Relaxed structures: Ge2SSe

The amount of Sb in Ge2SSe was varied, by putting it in place of one Se atom in cells of 32 and 16 atoms. In each cell the atoms and the lattice relaxed.

Ge2SSe (P21/m), relaxed in rev-vdW-DF2 (VASP):
{"group": "P2_1/m", "cell": {"a": 4.356, "b": 3.789, "c": 10.752, "beta": 90.63}, "sites": [["Ge", "2e", 0.1351, 0.75, 0.1146], ["Ge", "2e", 0.3931, 0.75, 0.6317], ["S", "2e", 0.4999, 0.75, 0.8561], ["Se", "2e", 0.0079, 0.75, 0.3501]]}

Sb substituting for Se in Ge2SSe (P21/m), 12.5% Sb, relaxed in rev-vdW-DF2 (VASP):
32
Lattice="8.6941 0 -0.1498 4.3471 -7.5733 -0.0749 -4.1682 0 -10.7911" pbc="T T T"
Ge 5.099 -4.748 -9.708
Ge 5.124 -0.942 -9.715
Ge 0.777 -4.738 -9.64
Ge 0.752 -0.932 -9.633
S 6.697 -6.627 -9.488
S 2.363 -2.841 -9.358
S 6.71 -2.839 -9.433
S 2.362 -6.627 -9.315
Se 4.574 -0.963 -7.179
Se 0.227 -4.717 -7.104
Se 4.589 -4.749 -7.138
Se 0.242 -0.931 -7.063
Ge 7.202 -6.627 -7.028
Ge 7.171 -2.823 -7.02
Ge 2.823 -6.627 -6.899
Ge 2.824 -2.857 -6.945
Sb 8.555 -6.627 -4.171
Ge 6.069 -1.053 -4.099
Ge 6.082 -4.769 -3.959
Ge 1.722 -4.626 -4.024
Se 8.656 -2.798 -3.975
Se 4.309 -2.882 -3.9
Ge 1.734 -0.911 -3.884
Se 4.331 -6.627 -3.846
S 6.483 -0.958 -1.678
S 2.136 -4.722 -1.603
S 6.504 -4.722 -1.58
S 2.157 -0.958 -1.505
Ge 8.12 -6.627 -1.416
Ge 8.108 -2.819 -1.373
Ge 3.705 -6.627 -1.273
Ge 3.761 -2.861 -1.298

Sb substituting for Se in Ge2SSe (P21/m), 25% Sb, relaxed in rev-vdW-DF2 (VASP):
16
Lattice="-4.1867 3.8232 0.248 4.1867 3.8232 -0.248 0.6041 -3.8232 -11.2615" pbc="T T T"
Ge 1.251 -0.944 -9.961
Ge 1.251 2.855 -9.961
S 2.857 0.956 -9.942
S -1.315 0.956 -9.591
Ge 3.395 0.956 -7.422
Se 0.959 -0.93 -7.335
Se 0.959 2.841 -7.335
Ge -0.866 0.956 -7.178
Sb -0.434 4.779 -4.187
Ge 1.486 2.782 -4.017
Se -0.292 0.956 -3.905
Ge -2.7 2.953 -3.769
S 1.905 2.869 -1.632
S -2.282 2.866 -1.384
Ge -0.643 4.779 -1.308
Ge -0.699 0.956 -1.163
